HfZr2Ti4N7 (R3m)

The starting structure is that of TiN (Fm-3m), with 2/7 of the Ti replaced by Zr and 1/7 of the Ti replaced by Hf in one ordered arrangement.

Our DFT code relaxed the cell in r2SCAN, with our DFT code's soft PAW datasets, plane waves to 500 eV, Gaussian smearing of 0.1 eV. A copy was also relaxed with the machine-learned potential PET-MAD-S 1.6, the hybrid HSE06 (our DFT code) and the hybrid HSEsol (our DFT code).

Computing times, on virtual CPUs of a shared AMD EPYC server
Method | k-points | One run
r2SCAN (our DFT code) | 12×12×12 | 2.3 min on 4 CPUs
r2SCAN (VASP) | 12×12×12 | not given
MS-B86bl (VASP) | 12×12×12 | not given
r2SCAN+SOC (our DFT code) | 12×12×12 | 4.5 min on 8 CPUs
HSE06 (our DFT code) | 11×11×11 | 2 min on 16 CPUs
HSEsol (our DFT code) | 11×11×11 | 3 min on 16 CPUs
PET-MAD-S 1.6 | n/a | under 1 s on 1 CPU
One run is the wall time to compute the 14-atom cell from scratch, at fixed geometry with those k-points, plus any analysis of its bands, orbitals and charges, which differs between methods.

HSE06 tends to make a metal's bands too wide and its moments too large, so a GGA is often nearer to measurement. HSEsol tends to make a metal's bands too wide and its moments too large, so a GGA is often nearer to measurement. HSEsol is HSE06's screened hybrid on PBEsol in place of PBE. The density of states is a broadened average over interpolated bands, and can be 20% or more from the value at the Fermi level itself. The k-mesh alone can make changes of about 3% in the density of states, so its trend here is hardly resolved.

data_HfZr2Ti4N7
_symmetry_space_group_name_H-M 'R3m'
_symmetry_Int_Tables_number 160
_cell_length_a 3.109
_cell_length_b 3.109
_cell_length_c 52.939
_cell_angle_alpha 90
_cell_angle_beta 90
_cell_angle_gamma 120
loop_
_atom_site_label
_atom_site_fract_x
_atom_site_fract_y
_atom_site_fract_z
N1 0 0 0.3588
N2 0 0 0.0711
N3 0 0 0.7827
N4 0 0 0.5009
N5 0 0 0.2126
N6 0 0 0.9309
N7 0 0 0.6431
Ti1 0 0 0.7158
Ti2 0 0 0.4266
Ti3 0 0 0.8567
Ti4 0 0 0.2862
Zr1 0 0 0.1419
Zr2 0 0 0.5718
Hf1 0 0 0.0009

At 0 K, PET-MAD-S 1.6 finds no imaginary vibration in a supercell of 56 atoms.

Method | Formation energy (eV/atom) | Bulk modulus (GPa) | Density of states within 0.4 eV of E_F (states/eV per atom)
r2SCAN | −1.897 | n/a | 0.38
PET-MAD-S 1.6 | −1.939 | 231 | n/a
HSE06 | −1.783 | n/a | 0.31
HSEsol | n/a | n/a | 0.30